Relaxed structures: Ta3V7Ge6

One point defect at a time was put into Ta3V7Ge6: V vacancy (8-fold site); Ta-on-V antisite (5-fold site). The perfect cell has 32 atoms. Its lattice was held, and the atoms relaxed.

A neutral V vacancy (8-fold site) in Ta3V7Ge6 (P-62m), 32-atom cell, relaxed in r2SCAN:
{"group": "P3", "cell": {"a": 7.389, "c": 9.899}, "sites": [["Ge", "3d", 0.0007, 0.5912, 0.9992], ["Ge", "3d", 0.0092, 0.3916, 0.2551], ["Ge", "3d", 0.0112, 0.5952, 0.495], ["Ge", "3d", 0.382, 0.0002, 0.7513], ["Ta", "3d", 0.2225, 0.0008, 0.0025], ["Ta", "3d", 0.2253, 0.0055, 0.5042], ["V", "1b", "1/3", "2/3", 0.1326], ["V", "1b", "1/3", "2/3", 0.6279], ["V", "1b", "1/3", "2/3", 0.8724], ["V", "1c", "2/3", "1/3", 0.1278], ["V", "1c", "2/3", "1/3", 0.373], ["V", "1c", "2/3", "1/3", 0.6259], ["V", "1c", "2/3", "1/3", 0.8717], ["V", "3d", 0.2674, 0.2612, 0.2427], ["V", "3d", 0.2698, 0.2694, 0.7489]]}

A neutral V vacancy (8-fold site) in Ta3V7Ge6 (P-62m), 32-atom cell, relaxed in PBEsol:
{"group": "P3", "cell": {"a": 7.345, "c": 9.859}, "sites": [["Ge", "3d", 0.0006, 0.591, 0.9994], ["Ge", "3d", 0.0098, 0.3942, 0.2553], ["Ge", "3d", 0.0126, 0.5955, 0.494], ["Ge", "3d", 0.3842, 0.0004, 0.7515], ["Ta", "3d", 0.2232, 0.0009, 0.0029], ["Ta", "3d", 0.2257, 0.0062, 0.5048], ["V", "1b", "1/3", "2/3", 0.1316], ["V", "1b", "1/3", "2/3", 0.6282], ["V", "1b", "1/3", "2/3", 0.873], ["V", "1c", "2/3", "1/3", 0.1277], ["V", "1c", "2/3", "1/3", 0.3735], ["V", "1c", "2/3", "1/3", 0.6251], ["V", "1c", "2/3", "1/3", 0.8722], ["V", "3d", 0.2635, 0.2569, 0.2428], ["V", "3d", 0.2672, 0.2671, 0.7482]]}

A neutral Ta-on-V antisite (5-fold site) in Ta3V7Ge6 (P-62m), 32-atom cell, relaxed in r2SCAN:
{"group": "Amm2", "cell": {"a": 9.899, "b": 12.798, "c": 7.389}, "sites": [["Ge", "2a", 0, 0, 0.3769], ["Ge", "2b", 0.5, 0, 0.3799], ["Ge", "4c", 0.2543, 0, 0.5913], ["Ge", "4d", 0, 0.1977, 0.8087], ["Ge", "4e", 0.5, 0.1905, 0.8094], ["Ge", "8f", 0.2499, 0.2042, 0.2044], ["Ta", "2a", 0, 0, 0.7402], ["Ta", "4c", 0.2506, 0, 0.2223], ["Ta", "8f", 0.2504, 0.1121, 0.889], ["V", "2b", 0.5, 0, 0.7306], ["V", "4d", 0, 0.1334, 0.1294], ["V", "4e", 0.5, 0.1353, 0.1353], ["V", "8f", 0.1227, 0.1656, 0.5015], ["V", "8f", 0.3786, 0.1668, 0.4999]]}

A neutral Ta-on-V antisite (5-fold site) in Ta3V7Ge6 (P-62m), 32-atom cell, relaxed in PBEsol:
{"group": "Amm2", "cell": {"a": 9.859, "b": 12.723, "c": 7.345}, "sites": [["Ge", "2a", 0, 0, 0.3818], ["Ge", "2b", 0.5, 0, 0.3784], ["Ge", "4c", 0.2456, 0, 0.591], ["Ge", "4d", 0, 0.1915, 0.8084], ["Ge", "4e", 0.5, 0.1987, 0.808], ["Ge", "8f", 0.25, 0.2043, 0.2046], ["Ta", "2b", 0.5, 0, 0.7429], ["Ta", "4c", 0.2495, 0, 0.2226], ["Ta", "8f", 0.2495, 0.1123, 0.8887], ["V", "2a", 0, 0, 0.7329], ["V", "4d", 0, 0.1341, 0.1339], ["V", "4e", 0.5, 0.1323, 0.1284], ["V", "8f", 0.1216, 0.1668, 0.4999], ["V", "8f", 0.3771, 0.1655, 0.5016]]}
